Relaxed structures: Y2TaNbO8

In Y2TaNbO8, one O atom in 16 (site 1 of 4) was replaced by N, P or Br. All runs used one cell of 24 atoms, in which the atoms and the lattice relaxed.

N substituting for O (site 1 of 4) in Y2TaNbO8 (C2), 1 in 16, spin-polarized, relaxed in r2SCAN:
24
Lattice="-0.182 -5.5078 -3.8545 -0.1889 5.4934 -3.8335 7.0193 -0.0043 0.0778" pbc="T T T"
O 4.107 -0.348 -6.798
Nb 2.294 1.187 -6.772
O 0.367 -0.401 -6.602
O 2.07 -2.341 -5.11
O 5.541 3.178 -5.052
N 2.454 0.323 -5.001
Ta 0.681 -1.118 -4.836
Y 0.63 4.059 -4.793
Y 4.221 -1.469 -4.731
O 5.839 0.336 -4.567
O 6.299 -2.324 -4.36
O 2.749 3.194 -4.406
O 3.925 -3.177 -3.215
O 0.411 2.289 -3.213
O 0.833 -0.35 -3.041
Y 5.985 -4.073 -2.809
Nb 6.026 1.128 -2.813
Y 2.526 1.435 -2.843
O 4.154 -0.374 -2.675
O 1.063 -3.216 -2.473
O 4.621 2.291 -2.463
O 6.148 0.331 -1.041
Ta 4.338 -1.118 -0.904
O 2.5 0.332 -0.804

N substituting for O (site 1 of 4) in Y2TaNbO8 (C2), 1 in 16, spin-polarized, relaxed in PBEsol:
24
Lattice="-0.1786 -5.4743 -3.8495 -0.1966 5.456 -3.8224 6.9573 -0.0115 0.0846" pbc="T T T"
O 4.064 -0.35 -6.763
Nb 2.249 1.146 -6.736
O 0.388 -0.376 -6.608
O 2.042 -2.347 -5.11
N 2.433 0.29 -4.976
O 5.484 3.143 -5.041
Ta 0.674 -1.095 -4.831
Y 0.616 4.027 -4.779
Y 4.167 -1.474 -4.713
O 5.803 0.316 -4.569
O 2.712 3.156 -4.387
O 6.237 -2.322 -4.337
O 3.877 -3.161 -3.201
O 0.397 2.287 -3.206
O 0.819 -0.335 -3.022
Y 5.924 -4.04 -2.797
Nb 5.964 1.098 -2.803
Y 2.496 1.423 -2.84
O 4.134 -0.367 -2.684
O 1.049 -3.182 -2.466
O 4.574 2.276 -2.451
O 6.082 0.316 -1.018
Ta 4.297 -1.098 -0.899
O 2.502 0.312 -0.812

P substituting for O (site 1 of 4) in Y2TaNbO8 (C2), 1 in 16, spin-polarized, relaxed in r2SCAN:
24
Lattice="0.0683 -5.6055 -3.9501 -0.4805 5.5935 -3.9089 7.1927 -0.3477 0.109" pbc="T T T"
O 4.73 -0.964 -6.992
O 0.588 -0.361 -6.67
Y 5.672 1.084 -6.721
O 2.15 -2.301 -5.1
P 2.985 0.469 -5.087
O 5.489 2.778 -5.135
Y 4.496 -1.841 -4.859
Y 0.456 4.095 -4.867
Ta 0.657 -1.094 -4.827
O 6.109 -0.052 -4.641
O 6.541 -2.723 -4.456
O 2.567 3.289 -4.419
O 4.126 -3.567 -3.436
O 0.122 2.361 -3.267
Nb 2.412 -4.327 -3.201
O 0.846 -0.375 -3.072
Nb 5.901 0.796 -2.843
Y 2.161 1.595 -2.765
O 4.495 -0.819 -2.682
O 1.081 -3.2 -2.58
O 4.477 1.922 -2.48
O 6.296 0.066 -1.093
Ta 4.713 -1.515 -0.896
O 2.294 0.37 -0.912

P substituting for O (site 1 of 4) in Y2TaNbO8 (C2), 1 in 16, spin-polarized, relaxed in PBEsol:
24
Lattice="-0.0196 -5.509 -3.9523 -0.3918 5.5281 -3.964 7.0028 -0.2391 0.1201" pbc="T T T"
O 4.357 -0.737 -7.02
O 0.52 -0.332 -6.776
Y 5.521 1.224 -6.755
O 2.088 -2.247 -5.167
O 5.324 2.921 -5.178
P 2.89 0.615 -5.085
Y 4.362 -1.719 -4.89
Ta 0.651 -0.977 -4.884
Y 0.438 4.031 -4.908
O 5.958 0.089 -4.696
O 6.383 -2.547 -4.452
O 2.526 3.108 -4.5
O 3.976 -3.417 -3.518
O 0.17 2.346 -3.302
Nb 2.339 -4.286 -3.194
O 0.771 -0.314 -3.058
Nb 5.823 0.842 -2.829
O 4.346 -0.69 -2.737
Y 2.182 1.55 -2.696
O 1.024 -3.14 -2.609
O 4.428 2.009 -2.466
O 6.14 0.153 -1.038
Ta 4.414 -1.324 -0.897
O 2.466 0.2 -0.899

Br substituting for O (site 1 of 4) in Y2TaNbO8 (C2), 1 in 16, spin-polarized, relaxed in r2SCAN:
24
Lattice="-0.0217 -5.6265 -3.8913 -0.2226 5.6217 -3.8741 7.2898 -0.1277 -0.0477" pbc="T T T"
O 4.814 -0.67 -7.059
Y 6.081 1.252 -6.766
O 0.41 -0.497 -6.565
Br 2.998 0.492 -5.232
O 5.75 3.029 -5.182
O 2.216 -2.421 -5.036
Y 4.676 -1.692 -4.927
Ta 0.678 -1.186 -4.834
Y 0.666 4.195 -4.787
O 6.682 -2.595 -4.561
O 6.195 0.096 -4.636
O 2.813 3.35 -4.477
O 4.354 -3.338 -3.479
Nb 2.505 -3.772 -3.411
O 0.349 2.282 -3.208
O 1.062 -0.407 -3.134
Nb 6.165 1.048 -2.91
Y 2.447 1.493 -2.757
O 4.416 -0.503 -2.706
O 4.71 2.168 -2.567
O 1.02 -3.21 -2.433
O 6.535 0.228 -1.25
Ta 4.622 -1.36 -0.991
O 2.381 0.428 -0.852

Br substituting for O (site 1 of 4) in Y2TaNbO8 (C2), 1 in 16, spin-polarized, relaxed in PBEsol:
24
Lattice="-0.0285 -5.5773 -3.9825 -0.3042 5.4914 -3.8474 7.0969 -0.1782 0.0396" pbc="T T T"
O 4.64 -0.812 -7.014
O 0.587 -0.359 -6.7
Y 5.791 1.176 -6.743
Br 2.954 0.483 -5.129
O 5.427 2.893 -5.126
O 2.079 -2.49 -4.983
Y 4.474 -1.791 -4.923
Ta 0.621 -1.085 -4.886
Y 0.512 4.028 -4.78
O 6.041 0.036 -4.705
O 6.485 -2.607 -4.536
O 2.618 3.191 -4.305
Nb 2.309 -4.017 -3.493
O 4.11 -3.433 -3.517
O 0.203 2.298 -3.226
O 0.911 -0.372 -3.128
Nb 5.893 0.88 -2.873
O 4.423 -0.66 -2.786
Y 2.233 1.528 -2.714
O 4.491 2.021 -2.466
O 1.017 -3.17 -2.444
O 6.299 0.18 -1.151
Ta 4.436 -1.297 -0.917
O 2.614 0.211 -0.937
